Relaxed structures: HfTaSnSe6

In HfTaSnSe6, every Se atom was replaced by S or Te. Each began in the structure of HfTaSnSe6, and the atoms and the lattice relaxed within its symmetry.

HfTaSnSe6 (P3m1), relaxed in rev-vdW-DF2 (VASP):
{"group": "P3m1", "cell": {"a": 3.693, "c": 18.526}, "sites": [["Hf", "1a", 0, 0, 0.3361], ["Se", "1b", "1/3", "2/3", 0.0869], ["Se", "1b", "1/3", "2/3", 0.4227], ["Se", "1b", "1/3", "2/3", 0.7508], ["Se", "1c", "2/3", "1/3", 0.2498], ["Se", "1c", "2/3", "1/3", 0.5816], ["Se", "1c", "2/3", "1/3", 0.9081], ["Sn", "1a", 0, 0, 0.9977], ["Ta", "1a", 0, 0, 0.6662]]}

HfTaSnS6 (P3m1), relaxed in r2SCAN+D3(BJ) (VASP):
{"group": "P3m1", "cell": {"a": 3.551, "c": 17.688}, "sites": [["Hf", "1a", 0, 0, 0.336], ["S", "1b", "1/3", "2/3", 0.0827], ["S", "1b", "1/3", "2/3", 0.4188], ["S", "1b", "1/3", "2/3", 0.7473], ["S", "1c", "2/3", "1/3", 0.2532], ["S", "1c", "2/3", "1/3", 0.585], ["S", "1c", "2/3", "1/3", 0.9131], ["Sn", "1a", 0, 0, 0.9979], ["Ta", "1a", 0, 0, 0.6661]]}

HfTaSnS6 (P3m1), relaxed in rev-vdW-DF2 (VASP):
{"group": "P3m1", "cell": {"a": 3.551, "c": 17.562}, "sites": [["Hf", "1a", 0, 0, 0.3362], ["S", "1b", "1/3", "2/3", 0.0848], ["S", "1b", "1/3", "2/3", 0.4208], ["S", "1b", "1/3", "2/3", 0.7487], ["S", "1c", "2/3", "1/3", 0.2519], ["S", "1c", "2/3", "1/3", 0.5832], ["S", "1c", "2/3", "1/3", 0.9106], ["Sn", "1a", 0, 0, 0.9978], ["Ta", "1a", 0, 0, 0.666]]}

HfTaSnTe6 (P3m1), relaxed in rev-vdW-DF2 (VASP):
{"group": "P3m1", "cell": {"a": 3.903, "c": 20.245}, "sites": [["Hf", "1a", 0, 0, 0.3371], ["Sn", "1a", 0, 0, 0.9978], ["Ta", "1a", 0, 0, 0.6651], ["Te", "1b", "1/3", "2/3", 0.0909], ["Te", "1b", "1/3", "2/3", 0.4257], ["Te", "1b", "1/3", "2/3", 0.7507], ["Te", "1c", "2/3", "1/3", 0.2487], ["Te", "1c", "2/3", "1/3", 0.5797], ["Te", "1c", "2/3", "1/3", 0.9043]]}

HfTaSnS6 (P3m1), held on the lattice of HfTaSnSe6, relaxed in r2SCAN+D3(BJ) (VASP):
{"group": "P3m1", "cell": {"a": 3.691, "c": 18.651}, "sites": [["Hf", "1a", 0, 0, 0.3385], ["S", "1b", "1/3", "2/3", 0.0733], ["S", "1b", "1/3", "2/3", 0.4141], ["S", "1b", "1/3", "2/3", 0.7403], ["S", "1c", "2/3", "1/3", 0.2631], ["S", "1c", "2/3", "1/3", 0.5925], ["S", "1c", "2/3", "1/3", 0.9168], ["Sn", "1a", 0, 0, 0.9951], ["Ta", "1a", 0, 0, 0.6664]]}

HfTaSnS6 (P3m1), held on the lattice of HfTaSnSe6, relaxed in rev-vdW-DF2 (VASP):
{"group": "P3m1", "cell": {"a": 3.693, "c": 18.526}, "sites": [["Hf", "1a", 0, 0, 0.3386], ["S", "1b", "1/3", "2/3", 0.075], ["S", "1b", "1/3", "2/3", 0.4156], ["S", "1b", "1/3", "2/3", 0.7419], ["S", "1c", "2/3", "1/3", 0.2619], ["S", "1c", "2/3", "1/3", 0.5916], ["S", "1c", "2/3", "1/3", 0.9141], ["Sn", "1a", 0, 0, 0.9946], ["Ta", "1a", 0, 0, 0.6668]]}
